Computed properties of WTiS2Se2 (P-6m2)

WTiS2Se2 was derived from WMoS2Se2 (P-6m2; itself made from MoSe2 by substitution) by replacing Mo by Ti.

How was it computed?
Structure relaxed by PBE+D3(BJ) in the program GPAW. Also run on that structure: r2SCAN (VASP).

Computing times, on virtual CPUs of a shared server
Method | k-points | One run
PBE+D3(BJ) (GPAW) | 14×14×3 | 2 min on 2 CPUs
r2SCAN (VASP) | 14×14×3 | not given
One run is the wall time to compute the 6-atom cell from scratch, at fixed geometry with those k-points, plus any analysis of its bands, orbitals and charges, which differs between methods.

The density of states is a broadened average over interpolated bands, and can be 20% or more from the value at the Fermi level itself. The formation energy's elemental references include the S8 molecule.

Where are the atoms?
data_WTiS2Se2
_symmetry_space_group_name_H-M 'P-6m2'
_symmetry_Int_Tables_number 187
_cell_length_a 3.27
_cell_length_b 3.27
_cell_length_c 12.335
_cell_angle_alpha 90
_cell_angle_beta 90
_cell_angle_gamma 120
loop_
_atom_site_label
_atom_site_fract_x
_atom_site_fract_y
_atom_site_fract_z
S1 0.3333 0.6667 0.3756
Se1 0.6667 0.3333 0.1354
Ti1 0.3333 0.6667 0
W1 0.6667 0.3333 0.5

What does the calculation predict?
Method | Formation energy (eV/atom) | Volume per atom (Å³) | Density of states at E_F (states/eV per atom)
PBE+D3(BJ) | −0.926 | 19.04 | 0.21
r2SCAN | n/a | n/a | 0.11

It has no band gap in PBE+D3(BJ), and the states at the Fermi level are mainly Ti d and Se p. The tight-binding model GFN1-xTB disagrees on the volume per atom, giving 17.64 Å³.